Hg2GeSnBi4 (I-4)

Hg2GeSnBi4 was built from Hg2GeSiAs4 (I-4) by replacing As by Bi, then replacing Si by Sn.

How was it computed?
We optimised the atoms and lattice with plane-wave r2SCAN, keeping the symmetry. For comparison we relaxed it with the machine-learned potential PET-OMAD-S.

Computing times, on virtual CPUs of a shared AMD EPYC server
Method | k-points | One run
r2SCAN | 8×8×8 | 1.9 min on 2 CPUs
r2SCAN+SOC | 8×8×8 | 95 s on 6 CPUs
HSE06 | 7×7×7 | 73 s on 16 CPUs
PET-OMAD-S | n/a | under 1 s on 1 CPU
One run is the wall time to compute the 8-atom cell from scratch, at fixed geometry with those k-points, plus any analysis of its bands, orbitals and charges, which differs between methods.

The density of states is a broadened average over interpolated bands, and can be 20% or more from the value at the Fermi level itself.

Where are the atoms?
The crystal is tetragonal (I-4). Its primitive cell in JSON:
{"lattice_angstrom": [[6.5389, -3.3549, 3.3549], [6.5389, 3.3549, -3.3549], [-6.5389, 3.3549, 3.3549]], "species": ["Sn", "Ge", "Bi", "Bi", "Bi", "Bi", "Hg", "Hg"], "fractional": [[0.75, 0.25, 0.5], [0.5, 0.5, 0.0], [0.3768, 0.8583, 0.9947], [0.1417, 0.1364, 0.5185], [0.8636, 0.3822, 0.0053], [0.6178, 0.6232, 0.4815], [0.0, 0.0, 0.0], [0.25, 0.75, 0.5]]}

What does the calculation predict?
Formation energy (eV/atom): r2SCAN gives 0.156, PET-OMAD-S gives 0.177
Volume per atom (Å³): r2SCAN gives 36.80, PET-OMAD-S gives 36.06
Density of states at E_F (states/eV per atom): r2SCAN gives 0.15
Highest phonon at Γ (cm⁻¹): r2SCAN gives 176, PET-OMAD-S gives 171

It has no band gap in r2SCAN, and the states at the Fermi level are mainly Bi p. It has none in HSE06 either.

What is known of its stability?
At 0 K, r2SCAN finds a vibration that is very soft or unstable. In r2SCAN it is unstable against its elements.